In3AlN2Sb2 (Amm2)

In3AlN2Sb2 was derived from In3AlP2Sb2 (Fmm2; itself made from InP by substitution) by rearranging the P and Sb atoms into a pattern of space group Amm2, then replacing P by N.

How was it computed?
We optimised the atoms and lattice with plane-wave r2SCAN in VASP, keeping the symmetry. For comparison we relaxed it with PBEsol (VASP).

Computing times, on virtual CPUs of a shared Intel Xeon server
Method | k-points | One run
r2SCAN (VASP) | 4×4×4 | 3.2 min on 6 CPUs
PBEsol (VASP) | 4×4×4 | 3 min on 4 CPUs
HSE06 (VASP) | 3×3×2 | 13 min on 16 CPUs
One run is the wall time to compute the 16-atom cell from scratch, at fixed geometry with those k-points, plus any analysis of its bands, orbitals and charges, which differs between methods.

An atom moved by 0.8 Å as the cell relaxed, so its bonds may not be those that it was built with. The cell's proportions changed by 28% as it relaxed. A machine-learned potential finds that this structure, once disturbed, distorts and gains at least 94 meV per atom. The density of states is a broadened average over interpolated bands, and can be 20% or more from the value at the Fermi level itself.

Where are the atoms?
data_In3AlN2Sb2
_symmetry_space_group_name_H-M 'Amm2'
_symmetry_Int_Tables_number 38
_cell_length_a 9.119
_cell_length_b 7.773
_cell_length_c 10.169
_cell_angle_alpha 90
_cell_angle_beta 90
_cell_angle_gamma 90
loop_
_atom_site_label
_atom_site_fract_x
_atom_site_fract_y
_atom_site_fract_z
Al1 0.5 0 0.7638
Al2 0 0 0.24
N1 0.1648 0 0.1173
Sb1 0.2507 0 0.6474
In1 0.1833 0.276 0.4941
In2 0.5 0 0.1576
In3 0 0 0.7877
Sb2 0.5 0.2315 0.4137
N2 0 0.2159 0.3589

What does the calculation predict?
Property | Method and value
Formation energy (eV/atom) | r2SCAN gives 0.070, PBEsol gives 0.143
Volume per atom (Å³) | r2SCAN gives 22.53, PBEsol gives 22.06
Density of states within 0.4 eV of E_F (states/eV per atom) | r2SCAN gives 0.24, PBEsol gives 0.29

It has no band gap in r2SCAN, and the states at the Fermi level are mainly Sb p and N p.

What is known of its stability?
At 0 K, the machine-learned potential PET-OMat-S finds it unstable, with imaginary vibration at the zone centre (down to 90i cm⁻¹). In r2SCAN it is unstable against its elements.